Relaxed structures: C20H12N4NiS8

Hydrostatic pressure was applied to C20H12N4NiS8. The atoms and the lattice relaxed at each pressure.

C20H12N4NiS8 (P-1), spin-polarized, relaxed in rVV10:
{"group": "P-1", "cell": {"a": 5.792, "b": 7.689, "c": 13.219, "alpha": 104.31, "beta": 96.95, "gamma": 96.4}, "sites": [["C", "2i", 0.0508, 0.0307, 0.053], ["C", "2i", 0.097, 0.6132, 0.3505], ["C", "2i", 0.1142, 0.5981, 0.2429], ["C", "2i", 0.1323, 0.1002, 0.2557], ["C", "2i", 0.1502, 0.1238, 0.3726], ["C", "2i", 0.3138, 0.6776, 0.2136], ["C", "2i", 0.3272, 0.1813, 0.2277], ["C", "2i", 0.3949, 0.2432, 0.4167], ["C", "2i", 0.4883, 0.7238, 0.679], ["C", "2i", 0.4935, 0.2191, 0.7114], ["H", "2i", 0.0077, 0.1903, 0.4058], ["H", "2i", 0.1376, 0.9925, 0.3921], ["H", "2i", 0.3237, 0.7821, 0.6842], ["H", "2i", 0.3712, 0.3724, 0.4693], ["H", "2i", 0.4433, 0.5788, 0.6743], ["H", "2i", 0.4927, 0.8242, 0.5375], ["N", "2i", 0.0901, 0.6283, 0.4402], ["N", "2i", 0.3329, 0.1304, 0.6517], ["Ni", "1c", 0, 0.5, 0], ["S", "2i", 0.0931, 0.0142, 0.8454], ["S", "2i", 0.1206, 0.5187, 0.853], ["S", "2i", 0.3309, 0.1579, 0.0942], ["S", "2i", 0.3344, 0.6553, 0.0813]]}

C20H12N4NiS8 (P-1), spin-polarized, relaxed in r2SCAN+D3(BJ):
{"group": "P-1", "cell": {"a": 5.795, "b": 7.715, "c": 13.197, "alpha": 104.93, "beta": 96.97, "gamma": 96.08}, "sites": [["C", "2i", 0.0504, 0.0306, 0.0531], ["C", "2i", 0.102, 0.6113, 0.3487], ["C", "2i", 0.1167, 0.5974, 0.2412], ["C", "2i", 0.1312, 0.0987, 0.2548], ["C", "2i", 0.1496, 0.1222, 0.3713], ["C", "2i", 0.313, 0.6771, 0.2117], ["C", "2i", 0.3243, 0.1795, 0.2273], ["C", "2i", 0.3925, 0.2401, 0.4157], ["C", "2i", 0.4928, 0.726, 0.6793], ["C", "2i", 0.4946, 0.22, 0.7136], ["H", "2i", 0.008, 0.1885, 0.4046], ["H", "2i", 0.1373, 0.9918, 0.3898], ["H", "2i", 0.3286, 0.783, 0.6853], ["H", "2i", 0.3694, 0.3679, 0.4694], ["H", "2i", 0.4504, 0.582, 0.6737], ["H", "2i", 0.4953, 0.8278, 0.5399], ["N", "2i", 0.0957, 0.6249, 0.4377], ["N", "2i", 0.3344, 0.1326, 0.6546], ["Ni", "1c", 0, 0.5, 0], ["S", "2i", 0.0911, 0.0146, 0.8465], ["S", "2i", 0.115, 0.5191, 0.8544], ["S", "2i", 0.3267, 0.1566, 0.0946], ["S", "2i", 0.3283, 0.6553, 0.08]]}

C20H12N4NiS8 (P-1), at 1 GPa, spin-polarized, relaxed in rVV10:
{"group": "P-1", "cell": {"a": 5.69, "b": 7.456, "c": 13.078, "alpha": 104.28, "beta": 96.73, "gamma": 96.1}, "sites": [["C", "2i", 0.0517, 0.0304, 0.0534], ["C", "2i", 0.0976, 0.6089, 0.3529], ["C", "2i", 0.1135, 0.5943, 0.2442], ["C", "2i", 0.1344, 0.0977, 0.2576], ["C", "2i", 0.1524, 0.12, 0.3753], ["C", "2i", 0.3175, 0.6751, 0.215], ["C", "2i", 0.3325, 0.1815, 0.2293], ["C", "2i", 0.4014, 0.2399, 0.4198], ["C", "2i", 0.4811, 0.7219, 0.6765], ["C", "2i", 0.487, 0.2226, 0.7086], ["H", "2i", 0.0083, 0.1899, 0.4094], ["H", "2i", 0.1377, 0.9844, 0.3946], ["H", "2i", 0.3121, 0.78, 0.6826], ["H", "2i", 0.3792, 0.3714, 0.4751], ["H", "2i", 0.4386, 0.5718, 0.6706], ["H", "2i", 0.4844, 0.8337, 0.5366], ["N", "2i", 0.0962, 0.6254, 0.4439], ["N", "2i", 0.3243, 0.135, 0.6473], ["Ni", "1c", 0, 0.5, 0], ["S", "2i", 0.0947, 0.017, 0.8442], ["S", "2i", 0.1256, 0.5211, 0.8523], ["S", "2i", 0.3366, 0.1592, 0.0947], ["S", "2i", 0.3404, 0.6546, 0.0819]]}

C20H12N4NiS8 (P-1), at 1 GPa, spin-polarized, relaxed in r2SCAN+D3(BJ):
{"group": "P-1", "cell": {"a": 5.667, "b": 7.463, "c": 13.018, "alpha": 104.54, "beta": 96.93, "gamma": 95.77}, "sites": [["C", "2i", 0.0516, 0.0304, 0.0536], ["C", "2i", 0.1008, 0.6062, 0.3516], ["C", "2i", 0.1153, 0.5927, 0.243], ["C", "2i", 0.1343, 0.0964, 0.2572], ["C", "2i", 0.1536, 0.1181, 0.3749], ["C", "2i", 0.317, 0.6743, 0.2138], ["C", "2i", 0.3311, 0.1805, 0.2293], ["C", "2i", 0.4017, 0.2369, 0.4195], ["C", "2i", 0.4833, 0.723, 0.6762], ["C", "2i", 0.4878, 0.2231, 0.7098], ["H", "2i", 0.0098, 0.1874, 0.4092], ["H", "2i", 0.14, 0.9831, 0.3934], ["H", "2i", 0.3134, 0.779, 0.6828], ["H", "2i", 0.3799, 0.3665, 0.4761], ["H", "2i", 0.4444, 0.5738, 0.6697], ["H", "2i", 0.4832, 0.8374, 0.5381], ["N", "2i", 0.0988, 0.6219, 0.4422], ["N", "2i", 0.3255, 0.1357, 0.6489], ["Ni", "1c", 0, 0.5, 0], ["S", "2i", 0.0926, 0.0177, 0.8449], ["S", "2i", 0.1212, 0.5228, 0.8537], ["S", "2i", 0.3334, 0.1588, 0.0952], ["S", "2i", 0.3356, 0.6549, 0.0811]]}

C20H12N4NiS8 (P-1), at 2 GPa, spin-polarized, relaxed in rVV10:
{"group": "P-1", "cell": {"a": 5.611, "b": 7.303, "c": 12.953, "alpha": 103.73, "beta": 96.8, "gamma": 95.9}, "sites": [["C", "2i", 0.0525, 0.0299, 0.0537], ["C", "2i", 0.0972, 0.6047, 0.3548], ["C", "2i", 0.1129, 0.5901, 0.2453], ["C", "2i", 0.1366, 0.0952, 0.2591], ["C", "2i", 0.1556, 0.1159, 0.3776], ["C", "2i", 0.3198, 0.6728, 0.2161], ["C", "2i", 0.3371, 0.1811, 0.2304], ["C", "2i", 0.4078, 0.2361, 0.422], ["C", "2i", 0.4748, 0.7215, 0.6748], ["C", "2i", 0.4833, 0.2248, 0.7065], ["H", "2i", 0.0101, 0.1873, 0.4123], ["H", "2i", 0.1405, 0.9773, 0.3971], ["H", "2i", 0.3021, 0.7789, 0.6811], ["H", "2i", 0.3865, 0.3684, 0.4788], ["H", "2i", 0.4344, 0.5683, 0.6686], ["H", "2i", 0.4761, 0.8415, 0.5354], ["N", "2i", 0.0987, 0.624, 0.4469], ["N", "2i", 0.32, 0.1368, 0.6439], ["Ni", "1c", 0, 0.5, 0], ["S", "2i", 0.0956, 0.0193, 0.843], ["S", "2i", 0.1287, 0.5249, 0.8519], ["S", "2i", 0.3412, 0.1596, 0.0948], ["S", "2i", 0.3446, 0.6544, 0.0825]]}

C20H12N4NiS8 (P-1), at 2 GPa, spin-polarized, relaxed in r2SCAN+D3(BJ):
{"group": "P-1", "cell": {"a": 5.581, "b": 7.299, "c": 12.881, "alpha": 104.11, "beta": 96.85, "gamma": 95.48}, "sites": [["C", "2i", 0.0523, 0.0301, 0.0539], ["C", "2i", 0.1011, 0.6026, 0.3537], ["C", "2i", 0.1146, 0.5893, 0.2441], ["C", "2i", 0.1362, 0.094, 0.2589], ["C", "2i", 0.1562, 0.1143, 0.3775], ["C", "2i", 0.3195, 0.6722, 0.2147], ["C", "2i", 0.3355, 0.1801, 0.2304], ["C", "2i", 0.4075, 0.2336, 0.4219], ["C", "2i", 0.4772, 0.7225, 0.6745], ["C", "2i", 0.4834, 0.2257, 0.7081], ["H", "2i", 0.0106, 0.1851, 0.4125], ["H", "2i", 0.1425, 0.9762, 0.3961], ["H", "2i", 0.3036, 0.7781, 0.6815], ["H", "2i", 0.3859, 0.3644, 0.4799], ["H", "2i", 0.4403, 0.57, 0.6676], ["H", "2i", 0.4753, 0.8445, 0.5367], ["N", "2i", 0.1033, 0.6204, 0.4455], ["N", "2i", 0.3197, 0.1388, 0.6462], ["Ni", "1c", 0, 0.5, 0], ["S", "2i", 0.0937, 0.0199, 0.8435], ["S", "2i", 0.1249, 0.5254, 0.853], ["S", "2i", 0.3378, 0.1595, 0.0952], ["S", "2i", 0.3399, 0.6546, 0.0813]]}

C20H12N4NiS8 (P-1), at 3 GPa, spin-polarized, relaxed in rVV10:
{"group": "P-1", "cell": {"a": 5.552, "b": 7.18, "c": 12.859, "alpha": 103.5, "beta": 96.66, "gamma": 95.68}, "sites": [["C", "2i", 0.0529, 0.0296, 0.0539], ["C", "2i", 0.0976, 0.6017, 0.3561], ["C", "2i", 0.1121, 0.5875, 0.246], ["C", "2i", 0.1373, 0.0934, 0.2602], ["C", "2i", 0.1563, 0.1132, 0.3793], ["C", "2i", 0.3211, 0.6715, 0.2166], ["C", "2i", 0.3395, 0.1808, 0.2312], ["C", "2i", 0.4107, 0.2336, 0.4236], ["C", "2i", 0.4715, 0.721, 0.6736], ["C", "2i", 0.4807, 0.2266, 0.7056], ["H", "2i", 0.0097, 0.1863, 0.4145], ["H", "2i", 0.1407, 0.9723, 0.3989], ["H", "2i", 0.2962, 0.7782, 0.6802], ["H", "2i", 0.3898, 0.3669, 0.4816], ["H", "2i", 0.4328, 0.5652, 0.6669], ["H", "2i", 0.472, 0.8474, 0.5347], ["N", "2i", 0.1038, 0.6222, 0.4491], ["N", "2i", 0.3162, 0.1392, 0.6423], ["Ni", "1c", 0, 0.5, 0], ["S", "2i", 0.0969, 0.021, 0.8422], ["S", "2i", 0.1314, 0.5269, 0.8514], ["S", "2i", 0.3442, 0.1599, 0.0949], ["S", "2i", 0.3472, 0.6544, 0.0825]]}

C20H12N4NiS8 (P-1), at 3 GPa, spin-polarized, relaxed in r2SCAN+D3(BJ):
{"group": "P-1", "cell": {"a": 5.514, "b": 7.178, "c": 12.785, "alpha": 103.94, "beta": 96.63, "gamma": 95.27}, "sites": [["C", "2i", 0.0528, 0.0298, 0.0541], ["C", "2i", 0.1009, 0.5994, 0.3551], ["C", "2i", 0.1135, 0.5865, 0.2448], ["C", "2i", 0.1368, 0.0922, 0.26], ["C", "2i", 0.157, 0.1114, 0.3792], ["C", "2i", 0.3208, 0.6708, 0.2153], ["C", "2i", 0.3381, 0.1801, 0.2312], ["C", "2i", 0.4101, 0.2319, 0.4236], ["C", "2i", 0.4735, 0.7219, 0.6733], ["C", "2i", 0.4808, 0.2272, 0.707], ["H", "2i", 0.0094, 0.183, 0.4149], ["H", "2i", 0.1439, 0.9708, 0.3978], ["H", "2i", 0.2973, 0.7777, 0.6806], ["H", "2i", 0.3877, 0.364, 0.4824], ["H", "2i", 0.4375, 0.5669, 0.666], ["H", "2i", 0.4711, 0.8484, 0.5354], ["N", "2i", 0.1071, 0.6188, 0.4478], ["N", "2i", 0.3161, 0.1407, 0.6443], ["Ni", "1c", 0, 0.5, 0], ["S", "2i", 0.0951, 0.0219, 0.8427], ["S", "2i", 0.128, 0.5276, 0.8525], ["S", "2i", 0.341, 0.1602, 0.0953], ["S", "2i", 0.3429, 0.6546, 0.0813]]}

C20H12N4NiS8 (P-1), at 4 GPa, spin-polarized, relaxed in rVV10:
{"group": "P-1", "cell": {"a": 5.504, "b": 7.075, "c": 12.783, "alpha": 103.38, "beta": 96.51, "gamma": 95.48}, "sites": [["C", "2i", 0.0532, 0.0292, 0.054], ["C", "2i", 0.0981, 0.5986, 0.3572], ["C", "2i", 0.1116, 0.5849, 0.2465], ["C", "2i", 0.1378, 0.0916, 0.2611], ["C", "2i", 0.157, 0.1106, 0.3807], ["C", "2i", 0.3222, 0.6701, 0.217], ["C", "2i", 0.3416, 0.1802, 0.2318], ["C", "2i", 0.413, 0.2314, 0.4249], ["C", "2i", 0.4685, 0.7214, 0.6727], ["C", "2i", 0.4784, 0.2285, 0.7049], ["H", "2i", 0.0093, 0.185, 0.4165], ["H", "2i", 0.1413, 0.9676, 0.4003], ["H", "2i", 0.2915, 0.7791, 0.6796], ["H", "2i", 0.3921, 0.3659, 0.4836], ["H", "2i", 0.4301, 0.5633, 0.6656], ["H", "2i", 0.4689, 0.8519, 0.534], ["N", "2i", 0.1082, 0.6204, 0.4508], ["N", "2i", 0.313, 0.1416, 0.6411], ["Ni", "1c", 0, 0.5, 0], ["S", "2i", 0.0979, 0.0226, 0.8415], ["S", "2i", 0.1334, 0.5287, 0.851], ["S", "2i", 0.347, 0.1597, 0.0949], ["S", "2i", 0.3495, 0.6541, 0.0825]]}

C20H12N4NiS8 (P-1), at 4 GPa, spin-polarized, relaxed in r2SCAN+D3(BJ):
{"group": "P-1", "cell": {"a": 5.459, "b": 7.075, "c": 12.702, "alpha": 103.72, "beta": 96.5, "gamma": 95.06}, "sites": [["C", "2i", 0.0532, 0.0294, 0.0543], ["C", "2i", 0.1009, 0.5966, 0.3563], ["C", "2i", 0.1127, 0.5841, 0.2454], ["C", "2i", 0.1376, 0.0906, 0.261], ["C", "2i", 0.1581, 0.1089, 0.3807], ["C", "2i", 0.3219, 0.6695, 0.2157], ["C", "2i", 0.3405, 0.1798, 0.2318], ["C", "2i", 0.4128, 0.2301, 0.425], ["C", "2i", 0.4702, 0.7218, 0.6724], ["C", "2i", 0.4786, 0.2288, 0.7062], ["H", "2i", 0.0091, 0.1815, 0.417], ["H", "2i", 0.1452, 0.9663, 0.3994], ["H", "2i", 0.2919, 0.778, 0.6799], ["H", "2i", 0.3899, 0.3632, 0.4843], ["H", "2i", 0.4348, 0.5646, 0.6649], ["H", "2i", 0.4672, 0.8524, 0.5343], ["N", "2i", 0.1107, 0.6174, 0.4497], ["N", "2i", 0.3129, 0.1425, 0.643], ["Ni", "1c", 0, 0.5, 0], ["S", "2i", 0.0961, 0.0234, 0.8419], ["S", "2i", 0.1305, 0.5296, 0.8521], ["S", "2i", 0.3438, 0.1604, 0.0952], ["S", "2i", 0.3454, 0.6543, 0.0813]]}
